Relaxed structures: NpS2

In NpS2, one S atom in 16 (8-fold site) was replaced by P or As. All runs used one cell of 24 atoms, in which the atoms and the lattice relaxed.

P substituting for S (8-fold site) in NpS2 (P4/nmm), 1 in 16, spin-polarized, relaxed in PBEsol:
{"group": "I-4m2", "cell": {"a": 7.668, "c": 15.062}, "sites": [["Np", "8i", 0, 0.2479, 0.8584], ["Np", "8i", 0, 0.2529, 0.37], ["P", "2a", 0, 0, 0], ["S", "2b", 0, 0, 0.5], ["S", "4f", 0, 0.5, 0.5037], ["S", "8g", 0.2257, 0.2257, 0], ["S", "8i", 0, 0.2494, 0.6763], ["S", "8i", 0, 0.251, 0.1832]]}

P substituting for S (8-fold site) in NpS2 (P4/nmm), 1 in 16, spin-polarized, relaxed in r2SCAN:
{"group": "I-4m2", "cell": {"a": 7.956, "c": 15.818}, "sites": [["Np", "8i", 0, 0.2446, 0.8583], ["Np", "8i", 0, 0.2511, 0.3743], ["P", "2a", 0, 0, 0], ["S", "2b", 0, 0, 0.5], ["S", "4f", 0, 0.5, 0.5006], ["S", "8g", 0.219, 0.219, 0], ["S", "8i", 0, 0.2508, 0.6778], ["S", "8i", 0, 0.2525, 0.187]]}

As substituting for S (8-fold site) in NpS2 (P4/nmm), 1 in 16, spin-polarized, relaxed in PBEsol:
{"group": "I-4m2", "cell": {"a": 7.702, "c": 15.077}, "sites": [["As", "2a", 0, 0, 0], ["Np", "8i", 0, 0.2517, 0.8574], ["Np", "8i", 0, 0.2532, 0.3695], ["S", "2b", 0, 0, 0.5], ["S", "4f", 0, 0.5, 0.5035], ["S", "8g", 0.2317, 0.2317, 0], ["S", "8i", 0, 0.2486, 0.6764], ["S", "8i", 0, 0.2499, 0.1827]]}
